Tetragonal Ti2Mn2AlGa3 from first principles

This crystal was derived from TiMnAl2 (P4/mmm) by replacing 75% of the Al by Ga in an ordered pattern.

How was it computed?
PBEsol: plane-wave DFT, gave the structure
MACE-MPA-0: machine-learned potential, relaxed for itself
r2SCAN: meta-GGA DFT, relaxed for itself

Computing times, on virtual CPUs of a shared AMD EPYC server
Method | k-points | One run
PBEsol | 10×10×10 | 2.6 min on 1 CPU
r2SCAN | 10×10×10 | 3.4 min on 1 CPU
MACE-MPA-0 | n/a | under 1 s on 1 CPU
PBEsol+DMFT (w2dynamics) | 10×10×10 | not given
One run is the wall time to compute the 8-atom cell from scratch, at fixed geometry with those k-points, plus any analysis of its bands, orbitals and charges, which differs between methods. DMFT's k-points and times are for primitive cells, which can have fewer atoms, and one run covers its bands and all the iterations of its loop.

The formation energy's elemental references include antiferromagnetic fcc Mn. The density of states is a broadened average over interpolated bands, and can be 20% or more from the value at the Fermi level itself. Bulk Ti2Mn2AlGa3 was computed with parallel spins. At its relaxed geometry under PBEsol, the lower of two antiparallel starts ends about 25 meV per magnetic atom higher, and no other order was tried.

What does the calculation predict?
Property | PBEsol | MACE-MPA-0 | r2SCAN
Formation energy (eV/atom) | −0.320 | −0.328 | n/a
Spin moment per atom (μB) | 0.60 | n/a | 0.81
Volume per atom (Å³) | 13.97 | 14.77 | n/a
Bulk modulus (GPa) | 133 | 117 | n/a
Density of states within 0.4 eV of E_F (states/eV per atom) | 0.68 | n/a | 0.61
Shear modulus (GPa) | 75 | 61 | n/a
Debye temperature from elasticity (K) | 466 | 425 | n/a

It has no band gap in PBEsol, and the states at the Fermi level are mainly Ti d and Mn d. Dynamical mean-field theory (PBEsol+DMFT in w2dynamics; U = 6 eV and J = 0.76 eV on Mn d; U = 3.7 eV and J = 0.57 eV on Ti d) describes the paramagnet at 600 K. Such results depend on U and J. The paramagnet is a bad metal, in which d electrons of Mn scatter too strongly to form quasiparticles, so it has no mass enhancement. It has unscreened d moments of up to 2.6 μB.

What is known of its stability?
At 0 K, PBEsol finds no imaginary vibration at the zone centre.

Where are the atoms?
{"space_group": "I4mm (No. 107)", "abc_angstrom": [3.879, 3.879, 14.85], "angles": [90, 90, 90], "sites": [["Ga", "2a", 0, 0, 0.1341], ["Ga", "2a", 0, 0, 0.6343], ["Ga", "2a", 0, 0, 0.3664], ["Al", "2a", 0, 0, 0.8639], ["Ti", "4b", 0, 0.5, 0.0014], ["Mn", "4b", 0, 0.5, 0.2492]]}